Relaxed structures: Cu2ZnSnS4

In Cu2ZnSnS4, one S atom in 16 (site 1 of 3) was replaced by Se, Br or Te. All runs used one cell of 32 atoms, in which the atoms and the lattice relaxed.

Se substituting for S (site 1 of 3) in Cu2ZnSnS4 (Pmn21), 1 in 16, relaxed in r2SCAN:
32
Lattice="0 -6.6397 -6.3256 0 6.6408 -6.3267 7.6262 0.0005 -6.3261" pbc="T T T"
Cu 5.725 1.126 -15.83
S 5.762 -1.029 -14.983
Cu 5.596 -1.052 -12.716
Cu 1.904 -1.126 -12.646
Zn 3.799 2.22 -12.637
S 3.796 -2.195 -11.92
S 5.665 -5.623 -11.793
S 1.962 1.017 -11.794
S 5.65 1.048 -11.786
Zn 0 -2.232 -9.456
Sn 3.823 -2.235 -9.475
Cu 1.901 1.125 -9.504
Cu 5.719 1.107 -9.493
Sn 3.803 4.405 -9.476
S 3.813 -4.528 -8.658
S 1.864 -1.03 -8.657
S 3.813 2.112 -8.658
S 0 2.17 -8.736
S 5.762 -1.029 -8.606
S 1.865 5.612 -8.607
Cu 2.03 -1.052 -6.389
Sn 0 -4.45 -6.322
Cu 5.722 -1.126 -6.32
Sn 0 2.219 -6.292
Zn 3.828 2.22 -6.311
S 3.83 -2.196 -5.593
Se 0 -2.06 -5.493
S 1.977 1.047 -5.46
S 0 4.515 -5.483
Cu 1.907 1.107 -3.167
Zn 0 -2.229 -3.052
S 0 2.166 -2.443

Se substituting for S (site 1 of 3) in Cu2ZnSnS4 (Pmn21), 1 in 16, relaxed in PBEsol:
32
Lattice="0 -6.5841 -6.2781 0 6.5865 -6.2807 7.5793 0.0012 -6.2794" pbc="T T T"
Cu 5.689 1.121 -15.71
S 5.738 -1.002 -14.863
Cu 5.564 -1.043 -12.621
Cu 1.89 -1.116 -12.548
Zn 3.775 2.201 -12.547
S 3.772 -2.167 -11.856
S 5.618 -5.589 -11.693
S 1.961 0.996 -11.694
S 5.602 1.025 -11.687
Zn 0 -2.211 -9.386
Sn 3.801 -2.218 -9.406
Cu 1.891 1.12 -9.431
Cu 5.684 1.1 -9.421
Sn 3.779 4.367 -9.407
S 0 2.141 -8.696
S 3.789 -4.52 -8.597
S 1.842 -1.004 -8.584
S 3.79 2.065 -8.598
S 5.738 -1.003 -8.53
S 1.841 5.583 -8.531
Sn 0 -4.412 -6.276
Cu 5.689 -1.117 -6.269
Cu 2.015 -1.045 -6.341
Zn 3.805 2.2 -6.267
Sn 0 2.202 -6.245
S 3.808 -2.168 -5.577
Se 0 -2.014 -5.454
S 1.977 1.024 -5.407
S 0 4.507 -5.446
Cu 1.896 1.099 -3.141
Zn 0 -2.211 -3.026
S 0 2.139 -2.45

Br substituting for S (site 1 of 3) in Cu2ZnSnS4 (Pmn21), 1 in 16, spin-polarized, relaxed in r2SCAN:
32
Lattice="0 -6.7215 -6.4029 0 6.6539 -6.3319 7.6328 -0.0338 -6.3674" pbc="T T T"
Cu 5.74 1.03 -15.924
S 5.791 -1.154 -15.101
Cu 5.428 -1.007 -12.891
Cu 1.945 -1.21 -12.709
Zn 3.747 2.145 -12.711
S 3.833 -2.315 -11.999
S 5.648 -5.781 -11.871
S 5.621 1.014 -11.883
S 1.985 0.907 -11.835
Zn 0 -2.373 -9.57
Cu 1.893 1.064 -9.557
Cu 5.683 1.051 -9.584
Sn 3.821 -2.326 -9.545
Sn 3.812 4.362 -9.51
S 0 2.153 -8.776
S 3.824 -4.62 -8.734
S 1.842 -1.12 -8.734
S 3.809 2.067 -8.699
S 5.717 -1.068 -8.635
S 1.915 5.62 -8.599
Sn 0 -4.541 -6.479
Cu 2.205 -0.973 -6.524
Cu 5.687 -1.176 -6.342
Sn 0 2.197 -6.311
Zn 3.886 2.179 -6.344
S 3.8 -2.281 -5.631
S 2.012 1.048 -5.516
S 0 4.514 -5.529
Br 0 -1.854 -5.327
Cu 1.95 1.084 -3.217
Zn 0 -2.213 -2.859
S 0 2.092 -2.624

Br substituting for S (site 1 of 3) in Cu2ZnSnS4 (Pmn21), 1 in 16, spin-polarized, relaxed in PBEsol:
32
Lattice="0 -6.6463 -6.3397 0 6.6014 -6.2925 7.5922 -0.0225 -6.3161" pbc="T T T"
Cu 5.706 1.056 -15.784
S 5.77 -1.092 -14.968
Cu 5.423 -0.997 -12.775
Cu 1.928 -1.172 -12.61
Zn 3.734 2.146 -12.615
S 3.801 -2.259 -11.926
S 5.581 1.005 -11.775
S 5.596 -5.712 -11.743
S 1.996 0.912 -11.719
Zn 0 -2.312 -9.495
Sn 3.799 -2.286 -9.466
Cu 1.887 1.078 -9.468
Cu 5.656 1.064 -9.503
Sn 3.793 4.338 -9.442
S 3.802 -4.589 -8.659
S 1.822 -1.069 -8.652
S 0 2.128 -8.726
S 5.705 -1.023 -8.56
S 3.79 2.035 -8.636
S 1.887 5.6 -8.537
Cu 2.17 -0.975 -6.459
Sn 0 -4.505 -6.419
Cu 5.664 -1.149 -6.294
Sn 0 2.189 -6.251
Zn 3.858 2.168 -6.299
S 3.791 -2.236 -5.61
S 2.012 1.027 -5.458
S 0 4.521 -5.499
Br 0 -1.852 -5.313
Cu 1.936 1.086 -3.186
Zn 0 -2.2 -2.834
S 0 2.088 -2.634

Te substituting for S (site 1 of 3) in Cu2ZnSnS4 (Pmn21), 1 in 16, relaxed in r2SCAN:
32
Lattice="0 -6.6779 -6.3571 0 6.6771 -6.3563 7.6553 -0.0004 -6.3567" pbc="T T T"
Cu 5.748 1.141 -15.911
S 5.767 -1.035 -15.092
Cu 5.513 -0.998 -12.833
Cu 1.905 -1.148 -12.684
Zn 3.787 2.24 -12.711
S 3.795 -2.218 -11.979
S 5.68 -5.68 -11.851
S 1.975 0.997 -11.85
S 5.64 1.079 -11.844
Cu 1.908 1.141 -9.554
Zn 0 -2.261 -9.49
Sn 3.852 -2.251 -9.531
Cu 5.728 1.096 -9.543
Sn 3.803 4.426 -9.53
S 3.827 -4.547 -8.707
S 1.889 -1.034 -8.736
S 3.828 2.13 -8.706
S 0 2.164 -8.744
S 5.765 -1.027 -8.612
S 1.89 5.65 -8.611
Cu 2.142 -0.997 -6.476
Sn 0 -4.559 -6.391
Zn 3.868 2.241 -6.354
Cu 5.751 -1.148 -6.327
Sn 0 2.213 -6.299
S 3.86 -2.217 -5.622
Te 0 -2.011 -5.516
S 2.015 1.079 -5.487
S 0 4.518 -5.499
Cu 1.927 1.097 -3.187
Zn 0 -2.25 -2.934
S 0 2.15 -2.487

Te substituting for S (site 1 of 3) in Cu2ZnSnS4 (Pmn21), 1 in 16, relaxed in PBEsol:
32
Lattice="0 -6.6208 -6.3086 0 6.6234 -6.3114 7.6086 0.0013 -6.31" pbc="T T T"
Cu 5.712 1.141 -15.79
S 5.743 -1.003 -14.973
Cu 5.478 -0.986 -12.74
Cu 1.891 -1.137 -12.584
Zn 3.762 2.22 -12.623
S 3.772 -2.19 -11.918
S 5.633 -5.642 -11.746
S 1.976 0.98 -11.748
S 5.591 1.056 -11.744
Sn 3.832 -2.232 -9.461
Cu 1.897 1.139 -9.48
Cu 5.695 1.091 -9.47
Sn 3.776 4.39 -9.463
Zn 0 -2.235 -9.418
S 1.866 -1.005 -8.663
S 0 2.137 -8.706
S 3.802 -4.54 -8.647
S 3.806 2.083 -8.648
S 5.745 -0.998 -8.534
S 1.864 5.624 -8.536
Cu 2.131 -0.987 -6.43
Sn 0 -4.52 -6.345
Cu 5.718 -1.138 -6.274
Sn 0 2.196 -6.252
Zn 3.846 2.218 -6.313
S 3.837 -2.191 -5.608
Te 0 -1.968 -5.473
S 0 4.512 -5.461
S 2.018 1.055 -5.434
Cu 1.914 1.09 -3.16
Zn 0 -2.231 -2.905
S 0 2.127 -2.496
